PbTiO2Se (P4/mmm)

This crystal was derived from PbZrO2S (Amm2; itself made from PbZrO3 by substitution) by replacing Zr by Hf, then replacing Hf by Ti, then replacing S by Se.

How was it computed?
PBE: plane-wave DFT (VASP), gave the structure
HSE06: hybrid DFT (VASP), at the PBE geometry
MACE-MPA-0: machine-learned potential, relaxed for itself
PBEsol: plane-wave DFT (GPAW), relaxed for itself

Computing times, on virtual CPUs of a shared server
Method | k-points | One run
PBE (VASP) | 5×7×7 | not given
PBEsol (GPAW) | 5×7×7 | 92 s on 2 CPUs
HSE06 (VASP) | 3×4×4 | not given
MACE-MPA-0 | n/a | under 1 s on 1 CPU
One run is the wall time to compute the 5-atom cell from scratch, at fixed geometry with those k-points, plus any analysis of its bands, orbitals and charges, which differs between methods.

A machine-learned potential finds that this structure, once disturbed, distorts and gains at least 234 meV per atom. Spin-orbit coupling is left out of the properties listed below, though the crystal holds Pb.

Where are the atoms?
data_PbTiO2Se
_symmetry_space_group_name_H-M 'P4/mmm'
_symmetry_Int_Tables_number 123
_cell_length_a 4.018
_cell_length_b 4.018
_cell_length_c 5.229
_cell_angle_alpha 90
_cell_angle_beta 90
_cell_angle_gamma 90
loop_
_atom_site_label
_atom_site_fract_x
_atom_site_fract_y
_atom_site_fract_z
O1 0 0.5 0.5
Se1 0.5 0.5 0
Ti1 0.5 0.5 0.5
Pb1 0 0 0

Ti has 4 O at 2.01 and 2 Se at 2.61 Å; Pb has 4 Se at 2.84 Å.

What is known of its stability?
At 0 K, PBE finds it unstable, with imaginary vibration at the zone centre (down to 394i cm⁻¹).

What does the calculation predict?
Property | PBE | HSE06 | MACE-MPA-0 | PBEsol
Band gap (eV) | 0.00 | 0.50 | n/a | 0.00
Formation energy (eV/atom) | −1.598 | n/a | −1.682 | n/a
Volume per atom (Å³) | 16.88 | n/a | 16.69 | 16.17
Bulk modulus (GPa) | 104 | n/a | 99 | n/a
Highest TO phonon at Γ (cm⁻¹) | 356 | n/a | 340 | n/a

It has no band gap in PBE.